Relaxed structures: MnAl

The amount of Ga in MnAl was varied, by putting it in place of one Al atom in cells of 40, 20 and 8 atoms. In each cell the atoms and the lattice relaxed.

Ga substituting for Al in MnAl (P4/mmm), 5% Ga, spin-polarized, relaxed in PBEsol (our DFT code):
{"group": "I4/m", "cell": {"a": 8.618, "c": 13.721}, "sites": [["Al", "2a", 0, 0, 0], ["Al", "4e", 0, 0, 0.2486], ["Al", "8h", 0.1001, 0.3007, 0.5], ["Al", "8h", 0.1002, 0.3001, 0], ["Al", "16i", 0.1, 0.3, 0.2498], ["Ga", "2b", 0, 0, 0.5], ["Mn", "8g", 0, 0.5, 0.125], ["Mn", "16i", 0.0995, 0.8008, 0.3749], ["Mn", "16i", 0.1004, 0.7996, 0.1248]]}

Ga substituting for Al in MnAl (P4/mmm), 5% Ga, spin-polarized, relaxed in HSE06 (our DFT code) (doubtful):
{"group": "I4/m", "cell": {"a": 8.906, "c": 15.403}, "sites": [["Al", "2b", 0, 0, 0.5], ["Al", "4e", 0, 0, 0.2508], ["Al", "8h", 0.1, 0.3009, 0], ["Al", "8h", 0.1003, 0.2998, 0.5], ["Al", "16i", 0.0999, 0.3, 0.2502], ["Ga", "2a", 0, 0, 0], ["Mn", "8g", 0, 0.5, 0.125], ["Mn", "16i", 0.0998, 0.7996, 0.3752], ["Mn", "16i", 0.1001, 0.8001, 0.1252]]}

Ga substituting for Al in MnAl (P4/mmm), 10% Ga, spin-polarized, relaxed in PBEsol (our DFT code):
{"group": "I4/m", "cell": {"a": 8.604, "c": 6.883}, "sites": [["Al", "2b", 0, 0, 0.5], ["Al", "8h", 0.1, 0.2997, 0.5], ["Al", "8h", 0.1004, 0.3012, 0], ["Ga", "2a", 0, 0, 0], ["Mn", "4d", 0, 0.5, 0.25], ["Mn", "16i", 0.0999, 0.8004, 0.2495]]}

Ga substituting for Al in MnAl (P4/mmm), 10% Ga, spin-polarized, relaxed in HSE06 (our DFT code) (doubtful):
{"group": "I4/m", "cell": {"a": 8.944, "c": 7.599}, "sites": [["Al", "2a", 0, 0, 0], ["Al", "8h", 0.0999, 0.7005, 0], ["Al", "8h", 0.1004, 0.6987, 0.5], ["Ga", "2b", 0, 0, 0.5], ["Mn", "4d", 0, 0.5, 0.25], ["Mn", "16i", 0.1, 0.2002, 0.2506]]}

Ga substituting for Al in MnAl (P4/mmm), 25% Ga, spin-polarized, relaxed in PBEsol (our DFT code):
{"group": "I4/mmm", "cell": {"a": 5.419, "c": 6.941}, "sites": [["Al", "2b", 0, 0, 0.5], ["Al", "4c", 0, 0.5, 0], ["Ga", "2a", 0, 0, 0], ["Mn", "8f", 0.25, 0.25, 0.25]]}

Ga substituting for Al in MnAl (P4/mmm), 25% Ga, spin-polarized, relaxed in LDA (GPAW):
{"group": "I4/mmm", "cell": {"a": 5.404, "c": 6.732}, "sites": [["Al", "2b", 0, 0, 0.5], ["Al", "4c", 0, 0.5, 0], ["Ga", "2a", 0, 0, 0], ["Mn", "8f", 0.25, 0.25, 0.25]]}

Ga substituting for Al in MnAl (P4/mmm), 25% Ga, spin-polarized, relaxed in HSE06 (our DFT code) (doubtful):
{"group": "I4/mmm", "cell": {"a": 5.649, "c": 7.687}, "sites": [["Al", "2b", 0, 0, 0.5], ["Al", "4c", 0, 0.5, 0], ["Ga", "2a", 0, 0, 0], ["Mn", "8f", 0.25, 0.25, 0.25]]}
